Crystal record: Zr2Mn3P3 (Ama2)

The starting structure is that of Zr5Si3 (P63/mcm), with the Zr on one of its sites replaced by Mn, and Si replaced by P.

Method
VASP relaxed the atoms and the lattice in PBE, with PBE PAW potentials (P, Mn_pv, Zr_sv), a 520 eV cutoff, Gaussian smearing of 0.1 eV and 5×5×4 k-points along the computed cell's own vectors. The spins are collinear and spin–orbit coupling is left out, so no moment has an orbital part. An atom's moment is the part within a sphere round it, so the atoms' moments needn't add up to the cell's. In a test, such moments on V to Ni lay typically 0.2 to 0.4 μB from measured ordered moments. In a test, a search of spin orders like the one below ended with antiparallel spins for three in four known antiferromagnets, and with parallel ones for seven in eight ferromagnets.

Computing times, on virtual CPUs of a shared server
Method | k-points | Work | Runs | Total CPU time
PBE (VASP) | 5×5×4 | 1 cell of 16 atoms, relaxed | 9 | 3.8 h
A total includes any relaxation, mostly from another method's geometry, and further runs for band edges, spin states, other properties or references, whose cells and meshes can differ.

A machine-learned potential finds that the relaxed structure, once disturbed, distorts and gains about 146 meV per atom or more. The atoms moved far, or the cell changed much in shape, as it relaxed. So its bonds may not be those of the starting structure. The relaxed crystal lies within 0.1 Å of the higher symmetry P63/mcm. In a test of crystals so near a higher symmetry, about one in twenty had stopped over 1 meV per atom short of its minimum. The PBE formation energy is against the pure elements, each relaxed by the same method, and has no fitted corrections. In a test on known compounds, such values lay typically 0.05 eV per atom from measured enthalpies, and over 0.18 in one case of ten. It doesn't show whether the crystal is stable against other compounds.

Structure
The crystal is orthorhombic (Ama2). Its 16-atom cell in fractional coordinates:
a, b, c = 6.51, 6.51, 7.161 Å; α, β, γ = 90°, 90°, 120.05°
P 0.5992 0.6014 0.75
P 0.4014 0.0007 0.75
P 0.6041 0.001 0.25
P 0.999 0.3959 0.75
P 0.3986 0.4008 0.25
P 0.9993 0.5986 0.25
Mn 0.7634 0.7619 0.25
Mn 0.0018 0.2395 0.25
Mn 0.7605 0.9982 0.75
Mn 0.2378 0.9988 0.25
Mn 0.0012 0.7622 0.75
Mn 0.2381 0.2366 0.75
Zr 0.3318 0.6682 0.5
Zr 0.666 0.334 0.5
Zr 0.3318 0.6682 0
Zr 0.666 0.334 0

Spin moments in μB, in the same order of atoms:
PBE: 0.01 0.00 −0.03 0.03 −0.01 0.00 2.54 2.46 −2.46 −2.81 2.81 −2.54 0.00 0.00 0.00 0.00

Results
Property | Method and value
Net spin moment of the 16-atom cell | PBE gives 0.00 μB
Formation energy | PBE gives −0.615 eV/atom
Volume | PBE gives 16.42 Å³ per atom

In PBE the state given has antiparallel spins that cancel, and no gap or one of under 0.1 eV. Its spins started with sizes of 4 μB on Mn. The crystal was first relaxed from a start with parallel spins, and two other patterns of signs were then tried at that geometry. The lower lay 85 meV per atom of Mn below the first state, so it was relaxed in its turn and is the one given. The first had parallel spins, with a net moment of 15.12 μB for this cell. An order that wasn't tried may lie lower. The relaxation kept the symmetry of the atoms and their starting spins. Any distortions of under 0.02 Å were then averaged out. The crystal started in the space group P63/mcm and ended in Ama2. That change may belong to this one state at 0 K, and need not be seen in a sample.